Relaxed structures: ZrSnS2Se2

One point defect at a time was put into a sheet of ZrSnS2Se2: S vacancy; Se vacancy; S-on-Se antisite. The perfect cell has 36 atoms. Its lattice was held, and the atoms relaxed.

A neutral S vacancy in a sheet of ZrSnS2Se2, 36-atom cell, relaxed in PBE:
35
Lattice="11.2457 6.6537 0 -11.2457 6.6537 0 0 0 16.22" pbc="T T F"
Se -5.631 5.546 6.449
Se 5.631 5.546 6.449
Se -1.893 5.364 6.53
Se 1.893 5.364 6.53
Se -9.439 5.624 6.498
Se 9.439 5.624 6.498
S -3.749 8.909 6.558
S 0 8.859 6.564
S 3.749 8.909 6.558
S -3.689 2.355 6.782
S 3.689 2.355 6.782
Zr -1.852 9.944 7.93
Zr 1.852 9.944 7.93
Zr -5.469 9.991 8.049
Zr 5.469 9.991 8.049
Sn 0 6.579 8.071
Sn -7.484 6.683 8.101
Sn -3.768 6.694 8.05
Sn 3.768 6.694 8.05
Sn 7.484 6.683 8.101
Sn 0 13.033 8.361
Zr -2.229 3.487 8.458
Zr 2.229 3.487 8.458
S 0 4.236 9.431
S -3.665 11.026 9.456
S 3.665 11.026 9.456
Se -1.869 7.792 9.638
Se 1.869 7.792 9.638
S 0 10.862 9.565
Se -1.847 1.138 9.733
Se 1.847 1.138 9.733
S -4 4.474 9.698
S 4 4.474 9.698
Se -5.595 7.815 9.705
Se 5.595 7.815 9.705

A neutral Se vacancy in a sheet of ZrSnS2Se2, 36-atom cell, relaxed in PBE:
35
Lattice="11.2457 6.6537 0 -11.2457 6.6537 0 0 0 16.22" pbc="T T F"
Se -5.477 5.429 6.385
Se 1.874 5.704 6.365
Se -2.02 12.083 6.385
Se -9.371 5.549 6.491
Se -1.823 5.505 6.515
Se 5.571 5.505 6.515
S -3.722 2.273 6.741
S -3.775 8.926 6.741
S -0.026 8.948 6.725
S 3.775 8.948 6.725
S 0.069 2.204 6.785
S 3.68 2.204 6.785
Zr 1.874 3.64 7.852
Sn -7.296 6.525 7.869
Sn -0.201 13.179 7.869
Sn -3.718 6.671 8.113
Sn 7.467 6.671 8.113
Zr 1.874 9.907 8.122
Zr -1.889 3.354 8.195
Zr 5.637 3.354 8.195
Sn -0.03 6.685 8.175
Sn 3.779 6.685 8.175
Zr -1.893 9.964 8.188
Zr 5.641 9.964 8.188
S 0.091 4.357 9.521
S 3.658 4.357 9.521
S -7.506 4.484 9.491
S 0.009 11.138 9.491
S -3.733 4.395 9.582
S -3.764 11.049 9.582
Se -1.779 1.067 9.71
Se -5.718 7.721 9.71
Se -1.896 7.786 9.81
Se 1.874 7.792 9.795
Se 5.645 7.786 9.81

A neutral S-on-Se antisite in a sheet of ZrSnS2Se2, 36-atom cell, relaxed in PBE:
36
Lattice="11.2457 6.6537 0 -11.2457 6.6537 0 0 0 16.22" pbc="T T F"
Se -9.371 5.566 6.473
Se -5.605 5.567 6.467
Se -1.869 5.576 6.497
Se 5.618 5.576 6.497
Se 9.354 5.567 6.467
Se 1.874 5.528 6.56
S -3.747 2.278 6.699
S 0.017 2.317 6.7
S 3.731 2.317 6.7
S -3.75 8.932 6.699
S 0.014 8.928 6.712
S 3.735 8.928 6.712
Sn 0.005 0.049 8.024
Sn -7.502 6.703 8.024
Zr -1.887 3.341 8.116
Zr 5.635 3.341 8.116
Sn -3.756 6.656 8.099
Sn 0.008 6.656 8.116
Sn 3.741 6.656 8.116
Sn 7.504 6.656 8.099
Zr -1.861 9.987 8.113
Zr 5.609 9.987 8.113
Zr 1.874 9.972 8.174
Zr 1.874 3.257 8.281
S -3.756 4.369 9.534
S -3.741 11.023 9.534
S -0.005 11.072 9.507
S 3.753 11.072 9.507
S -0.02 4.374 9.569
S 3.769 4.374 9.569
S -9.371 7.683 9.552
Se -5.657 7.705 9.705
Se -1.879 7.718 9.722
Se 5.628 7.718 9.722
Se 9.406 7.705 9.705
Se 1.874 7.727 9.761
